Relaxed structures: GaAl3N4

One point defect at a time was put into strained GaAl3N4: N vacancy (next to 2 Al and 2 Ga); Al vacancy (site 2 of 2); Ga vacancy. The perfect cell has 32 atoms. Its lattice was held, and the atoms relaxed.

GaAl3N4 (C222), under -2.4% of biaxial strain in the (110) plane ({100} on the underlying cubic axes), relaxed in PBEsol (VASP):
{"group": "C222", "cell": {"a": 4.306, "b": 4.521, "c": 8.584}, "sites": [["Al", "2a", 0, 0, 0], ["Al", "4j", 0, 0.5, 0.2462], ["Ga", "2d", 0, 0, 0.5], ["N", "4k", 0.25, 0.25, 0.1233], ["N", "4k", 0.25, 0.25, 0.632]]}

A neutral N vacancy (next to 2 Al and 2 Ga) in GaAl3N4 (C222), under -2.4% of biaxial strain in the (110) plane ({100} on the underlying cubic axes), 32-atom cell, spin-polarized, relaxed in PBEsol (VASP):
31
Lattice="0 4.3059 4.5213 0 4.3059 -4.5213 -8.5841 -4.3059 0" pbc="T T T"
N -7.487 1.076 -3.391
N -1.109 3.311 -3.372
Al -6.44 -0.036 -2.262
Al -8.572 2.131 -2.257
Ga -4.311 2.171 -2.287
Al -0.021 2.183 -2.266
Al -2.173 4.375 -2.198
N -5.441 1.09 -1.16
N -1.047 1.063 -1.161
N -7.531 -1.076 -1.13
N -7.53 3.229 -1.13
N -3.191 3.229 -1.13
N -1.047 5.396 -1.1
Al -2.173 2.084 -0.063
Al -8.572 -4.284 -0.004
Al -6.44 -2.117 0.001
Ga -4.185 0.13 -0.022
Al -6.475 2.134 -0.003
Ga -4.311 4.288 0.027
Al -0.021 4.276 0.005
Al -2.127 6.482 0.013
N -5.381 -0.991 1.102
N -7.567 1.076 1.13
N -1.109 3.148 1.111
N -3.161 5.382 1.13
N -5.381 3.144 1.158
Al -2.127 4.283 2.248
Al -6.475 0.019 2.264
Ga -4.185 2.023 2.283
N -5.441 1.063 3.421
N -3.155 3.229 3.391

A neutral Al vacancy (site 2 of 2) in GaAl3N4 (C222), under -2.4% of biaxial strain in the (110) plane ({100} on the underlying cubic axes), 32-atom cell, spin-polarized, relaxed in PBEsol (VASP) (doubtful: the cell, or its vacuum, may be too small for this result):
31
Lattice="0 4.3059 4.5213 0 4.3059 -4.5213 -8.5841 -4.3059 0" pbc="T T T"
N -0.96 3.127 -3.514
N -7.549 1.106 -3.422
Al -6.589 0 -2.261
Ga -4.328 2.079 -2.211
Al -8.554 2.158 -2.23
N -5.547 1.027 -1.173
N -0.987 1.043 -1.173
N -7.449 3.246 -1.157
N -7.549 -1.106 -1.099
N -0.96 5.485 -1.007
N -3.461 2.715 -0.577
Ga -4.341 0.011 -0.094
Al -6.435 -2.153 0
Al -8.536 0.03 0.032
Al -6.473 2.153 0
Al -1.818 2.153 0
Al -8.536 4.276 -0.032
Al -2.169 6.459 0
Ga -4.341 4.295 0.094
N -3.461 1.591 0.577
N -5.333 -1.071 1.143
N -7.449 1.06 1.157
N -5.547 3.279 1.173
N -0.987 3.263 1.173
N -3.167 5.376 1.161
Al -8.554 2.148 2.23
Ga -4.328 2.227 2.211
Al -6.401 0 2.261
Al -2.093 4.306 2.261
N -5.333 1.071 3.379
N -3.167 3.236 3.36

A neutral Ga vacancy in GaAl3N4 (C222), under -2.4% of biaxial strain in the (110) plane ({100} on the underlying cubic axes), 32-atom cell, spin-polarized, relaxed in PBEsol (VASP):
{"group": "F222", "cell": {"a": 8.612, "b": 9.043, "c": 17.168}, "sites": [["Al", "4c", 0.25, 0.25, 0.25], ["Al", "4d", 0.25, 0.25, 0.75], ["Al", "8g", 0, 0, 0.2496], ["Al", "16k", 0.0012, 0.2482, 0.627], ["Al", "16k", 0.2482, 0.002, 0.8738], ["Ga", "4b", 0, 0, 0.5], ["Ga", "8h", 0.25, 0.25, 0.5022], ["N", "16k", 0.1246, 0.1259, 0.8115], ["N", "16k", 0.1248, 0.1242, 0.5663], ["N", "16k", 0.1257, 0.1238, 0.3113], ["N", "16k", 0.1335, 0.1346, 0.0699]]}
